Relaxed structures: GdH3

Biaxial strain was applied to GdH3 in the (0001) plane. Positive strain is tensile. The atoms and the rest of the lattice relaxed, so that the only stress is the imposed one.

GdH3 (P63/mmc), spin-polarized, relaxed in PBEsol (VASP):
{"group": "P6_3/mmc", "cell": {"a": 3.68, "c": 6.579}, "sites": [["Gd", "2c", "1/3", "2/3", 0.25], ["H", "2b", 0, 0, 0.25], ["H", "4f", "1/3", "2/3", 0.5962]]}

GdH3 (P63/mmc), spin-polarized, relaxed in r2SCAN (VASP):
{"group": "P6_3/mmc", "cell": {"a": 3.718, "c": 6.693}, "sites": [["Gd", "2c", "1/3", "2/3", 0.25], ["H", "2b", 0, 0, 0.25], ["H", "4f", "1/3", "2/3", 0.5931]]}

GdH3 (P63/mmc), spin-polarized, relaxed in mBEEF (VASP):
{"group": "P6_3/mmc", "cell": {"a": 3.723, "c": 6.75}, "sites": [["Gd", "2c", "1/3", "2/3", 0.25], ["H", "2b", 0, 0, 0.25], ["H", "4f", "1/3", "2/3", 0.5918]]}

GdH3 (P63/mmc), -2% biaxial strain in the (0001) plane, spin-polarized, relaxed in PBEsol (VASP):
{"group": "P6_3/mmc", "cell": {"a": 3.607, "c": 6.609}, "sites": [["Gd", "2c", "1/3", "2/3", 0.25], ["H", "2b", 0, 0, 0.25], ["H", "4f", "1/3", "2/3", 0.5948]]}

GdH3 (P63/mmc), -2% biaxial strain in the (0001) plane, spin-polarized, relaxed in r2SCAN (VASP):
{"group": "P6_3/mmc", "cell": {"a": 3.644, "c": 6.725}, "sites": [["Gd", "2c", "1/3", "2/3", 0.25], ["H", "2b", 0, 0, 0.25], ["H", "4f", "1/3", "2/3", 0.5924]]}

GdH3 (P63/mmc), -2% biaxial strain in the (0001) plane, spin-polarized, relaxed in mBEEF (VASP):
{"group": "P6_3/mmc", "cell": {"a": 3.65, "c": 6.782}, "sites": [["Gd", "2c", "1/3", "2/3", 0.25], ["H", "2b", 0, 0, 0.25], ["H", "4f", "1/3", "2/3", 0.5917]]}

GdH3 (P63/mmc), -1% biaxial strain in the (0001) plane, spin-polarized, relaxed in PBEsol (VASP):
{"group": "P6_3/mmc", "cell": {"a": 3.643, "c": 6.594}, "sites": [["Gd", "2c", "1/3", "2/3", 0.25], ["H", "2b", 0, 0, 0.25], ["H", "4f", "1/3", "2/3", 0.5956]]}

GdH3 (P63/mmc), -1% biaxial strain in the (0001) plane, spin-polarized, relaxed in r2SCAN (VASP):
{"group": "P6_3/mmc", "cell": {"a": 3.681, "c": 6.708}, "sites": [["Gd", "2c", "1/3", "2/3", 0.25], ["H", "2b", 0, 0, 0.25], ["H", "4f", "1/3", "2/3", 0.5928]]}

GdH3 (P63/mmc), -1% biaxial strain in the (0001) plane, spin-polarized, relaxed in mBEEF (VASP):
{"group": "P6_3/mmc", "cell": {"a": 3.687, "c": 6.768}, "sites": [["Gd", "2c", "1/3", "2/3", 0.25], ["H", "2b", 0, 0, 0.25], ["H", "4f", "1/3", "2/3", 0.5918]]}

GdH3 (P63/mmc), +1% biaxial strain in the (0001) plane, spin-polarized, relaxed in PBEsol (VASP):
{"group": "P6_3/mmc", "cell": {"a": 3.717, "c": 6.565}, "sites": [["Gd", "2c", "1/3", "2/3", 0.25], ["H", "2b", 0, 0, 0.25], ["H", "4f", "1/3", "2/3", 0.5968]]}

GdH3 (P63/mmc), +1% biaxial strain in the (0001) plane, spin-polarized, relaxed in r2SCAN (VASP):
{"group": "P6_3/mmc", "cell": {"a": 3.756, "c": 6.678}, "sites": [["Gd", "2c", "1/3", "2/3", 0.25], ["H", "2b", 0, 0, 0.25], ["H", "4f", "1/3", "2/3", 0.5934]]}

GdH3 (P63/mmc), +1% biaxial strain in the (0001) plane, spin-polarized, relaxed in mBEEF (VASP):
{"group": "P6_3/mmc", "cell": {"a": 3.761, "c": 6.732}, "sites": [["Gd", "2c", "1/3", "2/3", 0.25], ["H", "2b", 0, 0, 0.25], ["H", "4f", "1/3", "2/3", 0.5918]]}

GdH3 (P63/mmc), +2% biaxial strain in the (0001) plane, spin-polarized, relaxed in PBEsol (VASP):
{"group": "P6_3/mmc", "cell": {"a": 3.754, "c": 6.552}, "sites": [["Gd", "2c", "1/3", "2/3", 0.25], ["H", "2b", 0, 0, 0.25], ["H", "4f", "1/3", "2/3", 0.5972]]}

GdH3 (P63/mmc), +2% biaxial strain in the (0001) plane, spin-polarized, relaxed in r2SCAN (VASP):
{"group": "P6_3/mmc", "cell": {"a": 3.793, "c": 6.664}, "sites": [["Gd", "2c", "1/3", "2/3", 0.25], ["H", "2b", 0, 0, 0.25], ["H", "4f", "1/3", "2/3", 0.5936]]}

GdH3 (P63/mmc), +2% biaxial strain in the (0001) plane, spin-polarized, relaxed in mBEEF (VASP):
{"group": "P6_3/mmc", "cell": {"a": 3.799, "c": 6.715}, "sites": [["Gd", "2c", "1/3", "2/3", 0.25], ["H", "2b", 0, 0, 0.25], ["H", "4f", "1/3", "2/3", 0.5917]]}

GdH3 (P63/mmc), +2% biaxial strain in the (0001) plane, other dimensions held, spin-polarized, relaxed in PBEsol (VASP):
{"group": "P6_3/mmc", "cell": {"a": 3.754, "c": 6.579}, "sites": [["Gd", "2c", "1/3", "2/3", 0.25], ["H", "2b", 0, 0, 0.25], ["H", "4f", "1/3", "2/3", 0.5969]]}

GdH3 (P63/mmc), +2% biaxial strain in the (0001) plane, other dimensions held, spin-polarized, relaxed in r2SCAN (VASP):
{"group": "P6_3/mmc", "cell": {"a": 3.793, "c": 6.692}, "sites": [["Gd", "2c", "1/3", "2/3", 0.25], ["H", "2b", 0, 0, 0.25], ["H", "4f", "1/3", "2/3", 0.5934]]}

GdH3 (P63/mmc), +2% biaxial strain in the (0001) plane, other dimensions held, spin-polarized, relaxed in mBEEF (VASP):
{"group": "P6_3/mmc", "cell": {"a": 3.799, "c": 6.745}, "sites": [["Gd", "2c", "1/3", "2/3", 0.25], ["H", "2b", 0, 0, 0.25], ["H", "4f", "1/3", "2/3", 0.5915]]}
